Computed properties of VPd5Si4 (P4/mmm)

This crystal was modelled from VRu5Si4 (P4/mmm) by replacing Ru by Pd.

Structure relaxed by PBEsol in the program VASP. Also run on that structure: r2SCAN (VASP) and OFR2 (VASP). Relaxed separately: the machine-learned potential PET-OMat-S.

Computing times, on virtual CPUs of a shared AMD EPYC server
Method | k-points | One run
PBEsol (VASP) | 11×11×2 | not given
r2SCAN (VASP) | 11×11×2 | not given
OFR2 (VASP) | 11×11×2 | not given
PET-OMat-S | n/a | under 1 s on 1 CPU
PBEsol+DMFT (w2dynamics) | 12×12×2 | 12 min on 16 CPUs
One run is the wall time to compute the 10-atom cell from scratch, at fixed geometry with those k-points, plus any analysis of its bands, orbitals and charges, which differs between methods. DMFT's k-points and times are for primitive cells, which can have fewer atoms, and one run covers its bands and all the iterations of its loop.

OFR2 is an orbital-free form of r2SCAN, made for metals, which takes the density's Laplacian in place of the kinetic energy density. The density of states is a broadened average over interpolated bands, and can be 20% or more from the value at the Fermi level itself. The spins were started parallel, and another order may lie lower.

The crystal is tetragonal (P4/mmm). Its primitive cell in POSCAR format:
VPd5Si4
1.0
2.1124 0 2.1124
2.1124 0 -2.1124
0 15.5574 0
Si V Pd
4 1 5
Direct
0 0 0.1995
0 0 0.8005
0 0 0.4003
0 0 0.5997
0 0 0
0.5 0.5 0.5
0.5 0.5 0.1147
0.5 0.5 0.8853
0.5 0.5 0.3036
0.5 0.5 0.6964

Property | Method and value
Formation energy (eV/atom) | PBEsol gives −0.325, PET-OMat-S gives −0.264
Spin moment per atom (μB) | PBEsol gives 0.17, r2SCAN gives 0.22, OFR2 gives 0.19
Volume per atom (Å³) | PBEsol gives 13.88, PET-OMat-S gives 14.39
Bulk modulus (GPa) | PET-OMat-S gives 154
Density of states at E_F (states/eV per atom) | PBEsol gives 0.54, r2SCAN gives 0.46, OFR2 gives 0.48

It has no band gap in PBEsol, and the states at the Fermi level are mainly V d and Pd d. Dynamical mean-field theory (PBEsol+DMFT in w2dynamics; U = 5.1 eV and J = 0.7 eV on Pd d; U = 4.9 eV and J = 0.64 eV on V d) describes the paramagnet at 600 K. Such results depend on U and J. The paramagnet is a bad metal, in which d electrons of V scatter too strongly to form quasiparticles, so it has no mass enhancement. It has unscreened d moments of up to 2.7 μB.

At 0 K, PET-OMat-S finds a vibration that is very soft or unstable.